Computed properties of Na2SrSbF (P4/mmm)

Na2SrSbF was built from Na2SrBiF (P4/mmm) by replacing Bi by Sb.

Method
We optimised the atoms and lattice with plane-wave HSE06 in VASP, keeping the symmetry. We then ran G0W0@PBEsol (VASP) on the result. For comparison we relaxed it with r2SCAN (VASP).

Computing times, on virtual CPUs of a shared Intel Xeon server
Method | k-points | One run
HSE06 (VASP) | 4×4×4 | not given
r2SCAN (VASP) | 5×5×5 | not given
MS2 (GPAW) | 5×5×5 | 82 s on 2 CPUs
r2SCANh (VASP) | 3×3×3 | not given
G0W0@PBEsol (VASP) | 3×3×3 | not given
evGW0@r2SCAN (VASP) | 3×3×2 | not given
One run is the wall time to compute the 5-atom cell from scratch, at fixed geometry with those k-points, plus any analysis of its bands, orbitals and charges, which differs between methods. Semilocal runs correct the energies, forces and stresses of HSE06 (VASP) for a coarse k-mesh, and a single run's time leaves them out.

The G0W0@PBEsol gap is rough, as its basis and k-mesh aren't fully converged. Spin-orbit coupling is left out of the properties listed below, though the crystal holds Sb. The HSE06 k-mesh is coarse, which can put its gap about 0.05 eV off.

Structure
The crystal is tetragonal, P4/mmm (No. 123), with a = 4.797 Å, c = 5.112 Å. Its sites are F 1b (0, 0, 1/2); Na 2e (0, 1/2, 1/2); Sr 1a (0, 0, 0); Sb 1c (1/2, 1/2, 0).

Stability
At 0 K, PBEsol in the program VASP finds it unstable, with imaginary vibration at the zone centre (down to 36i cm⁻¹), though local-orbital LDA in the program SIESTA finds no imaginary vibration at the zone centre.

Properties
Property | HSE06 | G0W0@PBEsol | r2SCAN
Band gap (eV) | 1.51 | 1.81 | 1.27
Formation energy (eV/atom) | −1.666 | n/a | −1.778
Volume per atom (Å³) | 23.53 | n/a | 23.32
Harmonic-mean electron mass (m_e) | n/a | n/a | 0.227
Harmonic-mean hole mass (m_e) | n/a | n/a | 0.31

In HSE06 the gap is indirect; the valence edge is mainly Sb p; the conduction edge is mainly Sr d. The self-consistent evGW0@r2SCAN in the program VASP gives a band gap of 2.16 eV. Local-orbital LDA in the program SIESTA disagrees on the band gap, giving 0.74 eV. LDA in the program ABINIT disagrees on the band gap, giving 0.74 eV.